Relaxed structures: In7GaPAs7

One point defect at a time was put into In7GaPAs7: As vacancy (site 3 of 7); Ga-on-As antisite (site 4 of 7). The perfect cell has 32 atoms. Its lattice was held, and the atoms relaxed.

In7GaPAs7 (P1), relaxed in r2SCAN (our DFT code):
32
Lattice="-1.8784 4.2536 7.1265 1.8784 4.2536 -7.1265 -12.5862 -2.1268 -7.1223" pbc="T T T"
In -7.972 2.127 -10.973
Ga -11.95 2.127 -9.506
As -9.552 2.127 -8.865
In -5.165 2.127 -7.708
In -8.929 0 -7.446
In -8.929 4.253 -7.446
As -6.372 4.254 -6.759
In -2.141 4.253 -5.572
As -10.379 0 -5.272
As -10.379 4.253 -5.272
As 0.404 4.254 -4.854
In -6.089 0 -4.143
In -6.089 4.254 -4.143
In -9.85 2.127 -3.847
P -3.603 4.253 -3.472
As -7.292 2.127 -3.187
As -7.292 6.381 -3.187
Ga -13.828 2.127 -2.379
In -3.024 2.127 -2.134
In -3.024 6.38 -2.134
As -11.431 2.127 -1.739
As -0.433 2.127 -1.501
As -0.433 6.381 -1.501
In -7.043 2.127 -0.582
As -4.489 2.127 0.077
As -4.489 6.38 0.077
As -8.25 4.254 0.368
In -0.339 2.127 1.18
In -0.339 6.381 1.18
In -4.019 4.253 1.555
As -1.475 4.254 2.272
P -5.482 4.253 3.654

In7GaPAs7 (P1), relaxed in PBEsol (our DFT code):
32
Lattice="-1.8711 4.2396 7.1002 1.8711 4.2396 -7.1002 -12.5365 -2.1198 -7.0957" pbc="T T T"
In -7.942 2.119 -10.93
Ga -11.906 2.12 -9.469
As -9.514 2.119 -8.829
In -5.139 2.12 -7.681
In -8.89 0 -7.414
In -8.89 4.239 -7.414
As -6.344 4.24 -6.734
In -2.135 4.239 -5.548
As -10.343 -0.001 -5.252
As -10.343 4.239 -5.252
As 0.401 4.24 -4.838
In -6.061 0 -4.128
In -6.061 4.24 -4.128
In -9.813 2.119 -3.83
P -3.59 4.239 -3.457
As -7.264 2.12 -3.177
As -7.264 6.36 -3.177
Ga -13.778 2.12 -2.369
In -3.01 2.119 -2.129
In -3.01 6.359 -2.129
As -11.385 2.119 -1.728
As -0.431 2.12 -1.498
As -0.431 6.36 -1.498
In -7.01 2.12 -0.581
As -4.467 2.119 0.076
As -4.467 6.359 0.076
As -8.215 4.24 0.366
In -0.345 2.12 1.17
In -0.345 6.36 1.17
In -4.006 4.239 1.553
As -1.47 4.24 2.262
P -5.461 4.239 3.643

In7GaPAs7 (P1), relaxed in LDA (CP2K):
32
Lattice="-1.8583 4.2104 7.0519 1.8583 4.2104 -7.0519 -12.4638 -2.1052 -7.0509" pbc="T T T"
In -7.897 2.105 -10.858
Ga -11.837 2.106 -9.408
As -9.46 2.105 -8.771
In -5.11 2.106 -7.631
In -8.839 0 -7.366
In -8.839 4.21 -7.366
As -6.308 4.211 -6.69
In -2.122 4.21 -5.511
As -10.285 0 -5.22
As -10.285 4.21 -5.22
As 0.398 4.211 -4.806
In -6.027 0 -4.101
In -6.027 4.211 -4.101
In -9.756 2.105 -3.806
P -3.57 4.21 -3.435
As -7.222 2.106 -3.157
As -7.222 6.316 -3.157
Ga -13.696 2.106 -2.356
In -2.992 2.105 -2.114
In -2.992 6.315 -2.114
As -11.318 2.105 -1.719
As -0.429 2.106 -1.488
As -0.429 6.316 -1.488
In -6.968 2.106 -0.579
As -4.441 2.105 0.074
As -4.441 6.315 0.074
As -8.166 4.211 0.362
In -0.342 2.106 1.161
In -0.342 6.316 1.161
In -3.98 4.21 1.541
As -1.461 4.211 2.246
P -5.428 4.21 3.617

A neutral As vacancy (site 3 of 7) in In7GaPAs7 (P1), 32-atom cell, relaxed in r2SCAN (our DFT code):
31
Lattice="-1.8784 4.2536 7.1265 1.8784 4.2536 -7.1265 -12.5862 -2.1268 -7.1223" pbc="T T T"
In -7.568 2.131 -10.597
Ga -11.956 2.121 -9.481
As -9.562 2.125 -8.774
In -5.438 2.126 -8.151
In -9.006 -0.031 -7.359
In -8.995 4.284 -7.368
As -6.397 4.248 -6.825
In -12.884 -0.042 -5.861
In -12.84 4.301 -5.86
In -2.201 4.2 -5.673
As -10.317 -0.136 -5.095
As -10.284 4.385 -5.094
As 0.339 4.238 -4.835
In -6.041 0.002 -4.216
In -6.056 4.231 -4.219
In -9.878 2.122 -3.857
P -3.585 4.257 -3.507
As -7.293 2.117 -3.223
In -3.014 2.126 -2.146
In -2.994 6.385 -2.136
As -11.455 2.128 -1.726
As -0.421 2.122 -1.443
As -0.409 6.388 -1.445
In -7.058 2.136 -0.606
As -4.693 6.376 -0.099
As -4.498 2.13 0.046
As -8.285 4.267 0.306
In -4.024 4.308 1.451
As -1.461 4.272 2.254
P -5.438 4.254 3.604
Ga -1.259 4.261 4.742

A neutral As vacancy (site 3 of 7) in In7GaPAs7 (P1), 32-atom cell, relaxed in PBEsol (our DFT code):
31
Lattice="-1.8711 4.2396 7.1002 1.8711 4.2396 -7.1002 -12.5365 -2.1198 -7.0957" pbc="T T T"
In -7.469 2.124 -10.556
Ga -11.9 2.113 -9.45
As -9.499 2.117 -8.768
In -5.409 2.12 -8.114
In -8.977 -0.026 -7.337
In -8.962 4.264 -7.348
As -6.374 4.233 -6.796
In -12.837 -0.046 -5.841
In -12.786 4.292 -5.837
In -2.21 4.185 -5.648
As -10.274 -0.154 -5.074
As -10.236 4.386 -5.073
As 0.325 4.224 -4.821
In -6.026 0.003 -4.192
In -6.05 4.223 -4.191
In -9.853 2.113 -3.859
P -3.582 4.247 -3.488
As -7.281 2.108 -3.205
In -3.004 2.121 -2.141
In -2.977 6.363 -2.124
As -11.408 2.121 -1.725
As -0.417 2.117 -1.438
As -0.399 6.365 -1.438
In -7.035 2.13 -0.598
As -4.679 6.353 -0.096
As -4.48 2.124 0.046
As -8.257 4.256 0.308
In -4.013 4.294 1.451
As -1.454 4.259 2.242
P -5.421 4.237 3.597
Ga -1.258 4.247 4.723

A neutral As vacancy (site 3 of 7) in In7GaPAs7 (P1), 32-atom cell, relaxed in LDA (CP2K):
31
Lattice="-1.8583 4.2104 7.0519 1.8583 4.2104 -7.0519 -12.4638 -2.1052 -7.0509" pbc="T T T"
In -7.426 2.101 -10.48
Ga -11.829 2.097 -9.389
As -9.444 2.101 -8.707
In -5.379 2.101 -8.075
In -8.925 -0.029 -7.285
In -8.905 4.237 -7.299
As -6.336 4.193 -6.746
In -12.76 -0.05 -5.804
In -12.712 4.262 -5.802
In -2.2 4.156 -5.611
As -10.214 -0.16 -5.036
As -10.176 4.354 -5.041
As 0.319 4.192 -4.789
In -5.98 0.022 -4.173
In -6.032 4.226 -4.15
In -9.793 2.095 -3.835
P -3.568 4.219 -3.466
As -7.239 2.1 -3.187
In -2.987 2.111 -2.125
In -2.959 6.317 -2.111
As -11.341 2.106 -1.717
As -0.416 2.102 -1.428
As -0.397 6.32 -1.428
In -6.998 2.105 -0.597
As -4.654 6.31 -0.101
As -4.458 2.109 0.043
As -8.208 4.224 0.298
In -3.986 4.264 1.435
As -1.444 4.228 2.224
P -5.382 4.21 3.571
Ga -1.25 4.217 4.69

A neutral Ga-on-As antisite (site 4 of 7) in In7GaPAs7 (P1), 32-atom cell, relaxed in r2SCAN (our DFT code):
32
Lattice="-1.8784 4.2536 7.1265 1.8784 4.2536 -7.1265 -12.5862 -2.1268 -7.1223" pbc="T T T"
In -7.928 2.152 -10.973
As -9.556 2.111 -8.871
In -5.149 2.147 -7.698
In -8.962 4.253 -7.451
In -8.877 -0.004 -7.414
As -6.394 4.258 -6.766
In -2.139 4.243 -5.562
Ga -10.462 0.005 -5.301
As -10.386 4.249 -5.252
As 0.387 4.255 -4.858
In -6.071 4.259 -4.156
In -6.097 -0.002 -4.146
In -9.792 2.101 -3.838
P -3.603 4.261 -3.473
As -7.258 2.145 -3.165
As -7.272 6.366 -3.172
Ga 0.616 4.241 -2.393
In -3.038 2.124 -2.157
In -3.014 6.382 -2.134
As -11.436 2.138 -1.748
As -0.466 2.126 -1.516
As -0.426 6.38 -1.493
In -7.005 2.108 -0.562
As -4.462 2.119 0.085
As -4.483 6.388 0.073
As -8.206 4.252 0.353
In -0.347 2.132 1.174
In -0.358 6.377 1.195
In -4.045 4.264 1.557
As -1.512 4.253 2.265
P -5.499 4.245 3.654
Ga -1.265 4.266 4.73

A neutral Ga-on-As antisite (site 4 of 7) in In7GaPAs7 (P1), 32-atom cell, relaxed in PBEsol (our DFT code):
32
Lattice="-1.8711 4.2396 7.1002 1.8711 4.2396 -7.1002 -12.5365 -2.1198 -7.0957" pbc="T T T"
In -7.904 2.146 -10.931
As -9.516 2.104 -8.833
In -5.126 2.143 -7.669
In -8.836 -0.005 -7.388
In -8.924 4.238 -7.42
As -6.366 4.244 -6.741
In -2.132 4.228 -5.536
Ga -10.425 0.006 -5.285
As -10.349 4.234 -5.231
As 0.391 4.242 -4.84
In -6.073 -0.001 -4.131
In -6.046 4.246 -4.142
In -9.758 2.095 -3.82
P -3.589 4.246 -3.456
As -7.232 2.139 -3.155
As -7.246 6.347 -3.163
Ga 0.613 4.231 -2.379
In -3.024 2.116 -2.153
In -3 6.361 -2.13
As -11.39 2.13 -1.737
As -0.459 2.12 -1.513
As -0.423 6.36 -1.488
In -6.972 2.099 -0.559
As -4.436 2.11 0.085
As -4.459 6.368 0.071
As -8.169 4.237 0.351
In -0.364 2.127 1.16
In -0.36 6.355 1.186
In -4.035 4.251 1.551
As -1.506 4.239 2.255
P -5.478 4.23 3.643
Ga -1.261 4.248 4.716

A neutral Ga-on-As antisite (site 4 of 7) in In7GaPAs7 (P1), 32-atom cell, relaxed in LDA (CP2K):
32
Lattice="-1.8583 4.2104 7.0519 1.8583 4.2104 -7.0519 -12.4638 -2.1052 -7.0509" pbc="T T T"
In -7.861 2.136 -10.863
As -9.462 2.088 -8.777
In -5.098 2.128 -7.619
In -8.873 4.209 -7.372
In -8.793 -0.005 -7.334
As -6.331 4.216 -6.697
In -2.119 4.2 -5.501
Ga -10.361 0.004 -5.25
As -10.289 4.205 -5.197
As 0.389 4.213 -4.808
In -6.036 0 -4.104
In -6.012 4.216 -4.116
In -9.705 2.074 -3.801
P -3.569 4.217 -3.435
As -7.193 2.123 -3.136
As -7.206 6.304 -3.144
Ga 0.61 4.201 -2.362
In -3.004 2.102 -2.136
In -2.982 6.317 -2.114
As -11.322 2.117 -1.728
As -0.456 2.105 -1.5
As -0.421 6.315 -1.478
In -6.934 2.086 -0.558
As -4.413 2.096 0.083
As -4.434 6.324 0.07
As -8.125 4.209 0.346
In -0.35 2.111 1.155
In -0.356 6.311 1.177
In -4.007 4.221 1.539
As -1.493 4.207 2.239
P -5.443 4.202 3.617
Ga -1.252 4.218 4.685
